Relaxed structures: TaFeB4

Films of TaFeB4 with (11-20) faces were cut to different thicknesses. Each has the bulk's composition, and bare surfaces. The in-plane lattice was held at the bulk's, and all atoms relaxed.

The (11-20) surface of TaFeB4 (P6/mmm), 4.6 Å film, spin-polarized, relaxed in r2SCAN:
18
Lattice="5.8665 0 0 0 5.3354 0 0 0 16.0848" pbc="T T F"
B 1.655 0.864 6.492
B 4.211 0.864 6.492
B 1.655 4.471 6.492
B 4.211 4.471 6.492
Ta 0 2.668 6.575
Fe 2.933 2.668 6.661
Ta 0 0 8.042
Fe 2.933 0 8.042
B 1.552 1.762 8.042
B 4.314 1.762 8.042
B 1.552 3.573 8.042
B 4.314 3.573 8.042
Fe 2.933 2.668 9.424
Ta 0 2.668 9.51
B 1.655 0.864 9.593
B 4.211 0.864 9.593
B 1.655 4.471 9.593
B 4.211 4.471 9.593

The (11-20) surface of TaFeB4 (P6/mmm), 4.6 Å film, spin-polarized, relaxed in PBEsol:
18
Lattice="5.7899 0 0 0 5.343 0 0 0 16.0848" pbc="T T F"
B 1.704 0.878 6.502
B 4.086 0.878 6.502
B 1.704 4.465 6.502
B 4.086 4.465 6.502
Ta 0 2.671 6.584
Fe 2.895 2.671 6.692
Ta 0 0 8.042
Fe 2.895 0 8.042
B 1.546 1.765 8.042
B 4.244 1.765 8.042
B 1.546 3.578 8.042
B 4.244 3.578 8.042
Fe 2.895 2.671 9.393
Ta 0 2.671 9.501
B 1.704 0.878 9.582
B 4.086 0.878 9.582
B 1.704 4.465 9.582
B 4.086 4.465 9.582

The (11-20) surface of TaFeB4 (P6/mmm), 6.2 Å film, spin-polarized, relaxed in r2SCAN:
24
Lattice="5.8665 0 0 0 5.3354 0 0 0 17.6272" pbc="T T F"
B 1.707 0.865 6.491
B 4.16 0.865 6.491
B 1.707 4.47 6.491
B 4.16 4.47 6.491
Ta 0 2.668 6.566
Fe 2.933 2.668 6.702
Ta 0 0 8.005
B 1.539 1.775 8.033
B 4.328 1.775 8.033
B 1.539 3.561 8.033
B 4.328 3.561 8.033
Fe 2.933 0 8.125
Fe 2.933 2.668 9.503
B 1.539 0.893 9.595
B 4.328 0.893 9.595
Ta 0 2.668 9.622
B 1.539 4.442 9.595
B 4.328 4.442 9.595
Fe 2.933 0 10.925
Ta 0 0 11.061
B 1.707 1.803 11.136
B 4.16 1.803 11.136
B 1.707 3.533 11.136
B 4.16 3.533 11.136

The (11-20) surface of TaFeB4 (P6/mmm), 6.2 Å film, spin-polarized, relaxed in PBEsol:
24
Lattice="5.7899 0 0 0 5.343 0 0 0 17.6272" pbc="T T F"
B 1.861 0.872 6.516
B 3.929 0.872 6.516
B 1.861 4.471 6.516
B 3.929 4.471 6.516
Ta 0 2.671 6.601
Fe 2.895 2.671 6.714
Ta 0 0 7.944
B 1.53 1.781 8.034
B 4.26 1.781 8.034
B 1.53 3.562 8.034
B 4.26 3.562 8.034
Fe 2.895 0 8.215
Fe 2.895 2.671 9.412
B 1.53 0.891 9.593
B 4.26 0.891 9.593
B 1.53 4.452 9.593
B 4.26 4.452 9.593
Ta 0 2.671 9.683
Fe 2.895 0 10.913
Ta 0 0 11.026
B 1.861 1.8 11.111
B 3.929 1.8 11.111
B 1.861 3.543 11.111
B 3.929 3.543 11.111

The (11-20) surface of TaFeB4 (P6/mmm), 7.7 Å film, spin-polarized, relaxed in r2SCAN:
30
Lattice="5.8665 0 0 0 5.3354 0 0 0 19.1696" pbc="T T F"
B 1.782 0.859 6.504
B 4.084 0.859 6.504
B 1.782 4.477 6.504
B 4.084 4.477 6.504
Ta 0 2.668 6.566
Fe 2.933 2.668 6.679
Ta 0 0 7.982
B 1.547 1.777 8.024
B 4.32 1.777 8.024
B 1.547 3.558 8.024
B 4.32 3.558 8.024
Fe 2.933 0 8.2
B 1.541 0.889 9.585
B 4.326 0.889 9.585
Ta 0 2.668 9.585
Fe 2.933 2.668 9.585
B 1.541 4.446 9.585
B 4.326 4.446 9.585
Fe 2.933 0 10.969
B 1.547 1.777 11.146
B 4.32 1.777 11.146
B 1.547 3.558 11.146
B 4.32 3.558 11.146
Ta 0 0 11.188
Fe 2.933 2.668 12.49
Ta 0 2.668 12.604
B 1.782 0.859 12.666
B 4.084 0.859 12.666
B 1.782 4.477 12.666
B 4.084 4.477 12.666

The (11-20) surface of TaFeB4 (P6/mmm), 7.7 Å film, spin-polarized, relaxed in PBEsol:
30
Lattice="5.7899 0 0 0 5.343 0 0 0 19.1696" pbc="T T F"
B 1.852 0.87 6.513
B 3.937 0.87 6.513
B 1.852 4.472 6.513
B 3.937 4.472 6.513
Ta 0 2.671 6.6
Fe 2.895 2.671 6.706
Ta 0 0 7.967
B 1.564 1.775 8.038
B 4.225 1.775 8.038
B 1.564 3.568 8.038
B 4.225 3.568 8.038
Fe 2.895 0 8.217
B 1.527 0.886 9.585
B 4.263 0.886 9.585
Ta 0 2.671 9.585
Fe 2.895 2.671 9.585
B 1.527 4.457 9.585
B 4.263 4.457 9.585
Fe 2.895 0 10.953
B 1.564 1.775 11.132
B 4.225 1.775 11.132
B 1.564 3.568 11.132
B 4.225 3.568 11.132
Ta 0 0 11.202
Fe 2.895 2.671 12.464
Ta 0 2.671 12.57
B 1.852 0.87 12.656
B 3.937 0.87 12.656
B 1.852 4.472 12.656
B 3.937 4.472 12.656

The (11-20) surface of TaFeB4 (P6/mmm), 9.3 Å film, relaxed in r2SCAN:
36
Lattice="5.8665 0 0 0 5.3354 0 0 0 20.712" pbc="T T F"
B 1.818 0.875 6.501
B 4.049 0.875 6.501
B 1.818 4.461 6.501
B 4.049 4.461 6.501
Ta 0 2.668 6.589
Fe 2.933 2.668 6.629
Ta 0 0 8.006
B 1.612 1.779 8.031
B 4.255 1.779 8.031
B 1.612 3.556 8.031
B 4.255 3.556 8.031
Fe 2.933 0 8.134
B 1.605 0.894 9.586
B 4.262 0.894 9.586
Ta 0 2.668 9.584
Fe 2.933 2.668 9.642
B 1.605 4.441 9.586
B 4.262 4.441 9.586
Ta 0 0 11.128
Fe 2.933 0 11.07
B 1.605 1.774 11.126
B 4.262 1.774 11.126
B 1.605 3.562 11.126
B 4.262 3.562 11.126
Fe 2.933 2.668 12.578
B 1.612 0.888 12.681
B 4.255 0.888 12.681
Ta 0 2.668 12.706
B 1.612 4.447 12.681
B 4.255 4.447 12.681
Ta 0 0 14.123
Fe 2.933 0 14.082
B 1.818 1.793 14.211
B 4.049 1.793 14.211
B 1.818 3.542 14.211
B 4.049 3.542 14.211

The (11-20) surface of TaFeB4 (P6/mmm), 9.3 Å film, relaxed in PBEsol:
36
Lattice="5.7899 0 0 0 5.343 0 0 0 20.712" pbc="T T F"
B 1.821 0.877 6.495
B 3.969 0.877 6.495
B 1.821 4.466 6.495
B 3.969 4.466 6.495
Ta 0 2.671 6.594
Fe 2.895 2.671 6.617
Ta 0 0 7.992
B 1.599 1.781 8.027
B 4.191 1.781 8.027
B 1.599 3.561 8.027
B 4.191 3.561 8.027
Fe 2.895 0 8.151
B 1.589 0.894 9.586
B 4.201 0.894 9.586
Ta 0 2.671 9.587
Fe 2.895 2.671 9.619
B 1.589 4.449 9.586
B 4.201 4.449 9.586
Ta 0 0 11.125
Fe 2.895 0 11.093
B 1.589 1.777 11.126
B 4.201 1.777 11.126
B 1.589 3.566 11.126
B 4.201 3.566 11.126
Fe 2.895 2.671 12.561
B 1.599 0.89 12.685
B 4.191 0.89 12.685
Ta 0 2.671 12.72
B 1.599 4.453 12.685
B 4.191 4.453 12.685
Ta 0 0 14.118
Fe 2.895 0 14.095
B 1.821 1.795 14.217
B 3.969 1.795 14.217
B 1.821 3.548 14.217
B 3.969 3.548 14.217
